Crystal record: Nb2WVC4 (P3m1)

This crystal was modelled from Nb2WMoC4 (P3m1; itself made from MoC by substitution) by replacing Mo by V.

The geometry is from r2SCAN (our DFT code, 500 eV cutoff) under symmetry constraints. Values from PBEsol (our DFT code) follow a separate relaxation.

Computing times, on virtual CPUs of a shared AMD EPYC server
Method | k-points | One run
r2SCAN (our DFT code) | 14×14×3 | 55 s on 1 CPU
PBEsol (our DFT code) | 14×14×3 | 30 s on 1 CPU
r2SCAN-L (VASP) | 14×14×3 | not given
r2SCAN+SOC (our DFT code) | 14×14×3 | 96 s on 1 CPU
HSE06 (our DFT code) | 11×11×3 | 58 s on 4 CPUs
One run is the wall time to compute the 8-atom cell from scratch, at fixed geometry with those k-points, plus any analysis of its bands, orbitals and charges, which differs between methods.

The formation energy's elemental references include diamond-cubic C. The resistivity is only the part that phonons cause in a perfect, ordered crystal, by the Boltzmann equation with harmonic phonons and no thermal expansion. In tests, half of 74 compounds measured 1.1 to 2 times r2SCAN's value, or 1.2 to 2.1 times PBEsol's, in part from their defects. A quarter measured more, carbides often several times as much, and a few about a third less than was computed. Spin-orbit coupling is left out, and can matter with W: in tests with Ta, W, Re, Ir and Pt, leaving it out put the resistivity 4 to 36% low. With a mean free path under about 3 nm a real metal's resistivity begins to saturate. That is left out, and may be why PBEsol puts titanium's and vanadium's about 25% high. Vanadium's is 60% high in r2SCAN, which makes its coupling too strong. The mean over directions is the inverse of the mean conductivity, and is near a polycrystal's value.

data_Nb2WVC4
_symmetry_space_group_name_H-M 'P3m1'
_symmetry_Int_Tables_number 156
_cell_length_a 2.97
_cell_length_b 2.97
_cell_length_c 11.216
_cell_angle_alpha 90
_cell_angle_beta 90
_cell_angle_gamma 120
loop_
_atom_site_label
_atom_site_fract_x
_atom_site_fract_y
_atom_site_fract_z
C1 0.3333 0.6667 0.127
C2 0.3333 0.6667 0.3895
C3 0.3333 0.6667 0.621
C4 0.3333 0.6667 0.8642
Nb1 0 0 0.9992
Nb2 0 0 0.2559
V1 0 0 0.5
W1 0 0 0.7432

Property | r2SCAN | PBEsol
Formation energy (eV/atom) | −0.205 | −0.178
Volume per atom (Å³) | 10.71 | 10.51
Resistivity from phonons at 300 K (mean over directions), in μΩ cm | n/a | 56.4
Bulk modulus (GPa) | n/a | 313

It has no band gap in r2SCAN, and the states at the Fermi level are mainly Nb d and V d. It has none in HSE06 either.

At 0 K, r2SCAN finds no imaginary vibration in a supercell of 400 atoms.